Relaxed structures: ScZr2Bi

Films of ScZr2Bi were cut with (001), (010) or (110) faces. Each has the bulk's composition, and bare surfaces. Indices refer to the conventional cell of the ordered crystal (Cmcm). The in-plane lattice was held at the bulk's, and all atoms relaxed.

The (010) surface of ScZr2Bi (Cmcm), 10.4 Å film, relaxed in r2SCAN:
8
Lattice="4.3164 0 0 0 4.3137 0 0 0 20.8953" pbc="T T F"
Bi 1.079 0 6.802
Sc 3.237 2.157 6.796
Zr 3.237 0 9.292
Zr 1.079 2.157 9.254
Zr 1.079 0 11.603
Zr 3.237 2.157 11.642
Bi 3.237 0 14.093
Sc 1.079 2.157 14.1

The (010) surface of ScZr2Bi (Cmcm), 10.4 Å film, relaxed in PBEsol:
8
Lattice="4.2664 0 0 0 4.2357 0 0 0 20.8953" pbc="T T F"
Bi 1.067 0 6.843
Sc 3.2 2.118 6.842
Zr 3.2 0 9.291
Zr 1.067 2.118 9.276
Zr 1.067 0 11.604
Zr 3.2 2.118 11.62
Bi 3.2 0 14.052
Sc 1.067 2.118 14.053

The (110) surface of ScZr2Bi (Cmcm), 8.3 Å film, relaxed in r2SCAN:
16
Lattice="4.3164 0 0 0 10.7004 0 0 0 20.8379" pbc="T T F"
Zr 1.079 0.974 6.654
Bi 3.237 3.087 6.86
Sc 3.237 6.014 7.698
Zr 1.079 8.719 8.025
Zr 3.237 0.159 8.482
Sc 1.079 3.04 9.055
Bi 1.079 5.999 9.776
Zr 3.237 8.259 10.312
Zr 1.079 10.581 10.526
Bi 3.237 2.141 11.062
Sc 3.237 5.099 11.783
Zr 1.079 7.981 12.356
Zr 3.237 10.12 12.813
Sc 1.079 2.126 13.14
Bi 1.079 5.053 13.977
Zr 3.237 7.166 14.184

The (110) surface of ScZr2Bi (Cmcm), 8.3 Å film, relaxed in PBEsol:
16
Lattice="4.2664 0 0 0 10.6038 0 0 0 20.8379" pbc="T T F"
Zr 1.067 0.926 6.709
Bi 3.2 3.038 6.882
Sc 3.2 5.928 7.776
Zr 1.067 8.613 8.083
Zr 3.2 0.131 8.5
Sc 1.067 3.027 9.05
Bi 1.067 5.937 9.825
Zr 3.2 8.163 10.316
Zr 1.067 10.507 10.522
Bi 3.2 2.129 11.013
Sc 3.2 5.039 11.788
Zr 1.067 7.935 12.338
Zr 3.2 10.057 12.754
Sc 1.067 2.138 13.062
Bi 1.067 5.028 13.956
Zr 3.2 7.14 14.129
